Computed properties of CaCP2 (R-3m)

The starting structure is that of CaCN2 (R-3m), with N replaced by P.

Method
We optimised the atoms and lattice with plane-wave PBEsol in GPAW, keeping the symmetry. We then ran the hybrid HSE06@PBE (GPAW) and LAK (VASP) on the result. For comparison we relaxed it with the machine-learned potential SevenNet-0.

Computing times, on virtual CPUs of a shared server
Method | k-points | One run
PBEsol (GPAW) | 11×11×11 | 3.8 min on 2 CPUs
LAK (VASP) | 11×11×11 | not given
HSE06@PBE (GPAW) | 6×6×6 | 6.4 min on 2 CPUs
SevenNet-0 | n/a | under 1 s on 1 CPU
One run is the wall time to compute the 4-atom cell from scratch, at fixed geometry with those k-points, plus any analysis of its bands, orbitals and charges, which differs between methods.

The formation energy's elemental references include diamond-cubic C and orthorhombic P.

Properties
Property | Method and value
Band gap (eV) | PBEsol gives 0.71, HSE06@PBE gives 1.38, LAK gives 1.04
Formation energy (eV/atom) | PBEsol gives 0.043, SevenNet-0 gives −0.012
Volume per atom (Å³) | PBEsol gives 26.35, SevenNet-0 gives 27.21
Harmonic-mean hole mass (m_e) | PBEsol gives 0.22, LAK gives 0.27
Highest TO phonon at Γ (cm⁻¹) | PBEsol gives 1280, SevenNet-0 gives 1301

In PBEsol the gap is direct; the valence edge is mainly P p; the conduction edge is mainly C p and Ca d.

Stability
At 0 K, PBEsol finds no imaginary vibration at the zone centre, though local-orbital revPBE in the program SIESTA finds almost no stiffness against one strain. In PBEsol it is unstable against its elements.

Structure
The crystal is trigonal (R-3m). Its primitive cell in JSON:
{"lattice_angstrom": [[4.5978, 0.0, 0.0], [-2.2989, -3.9818, 0.0], [0.0, 2.6545, -5.7583]], "species": ["C", "P", "P", "Ca"], "fractional": [[0.5, 0.0, 0.5], [0.5953, 0.1907, 0.786], [0.4047, 0.8093, 0.214], [0.0, 0.0, 0.0]]}

Ca has 6 P at 2.93 Å.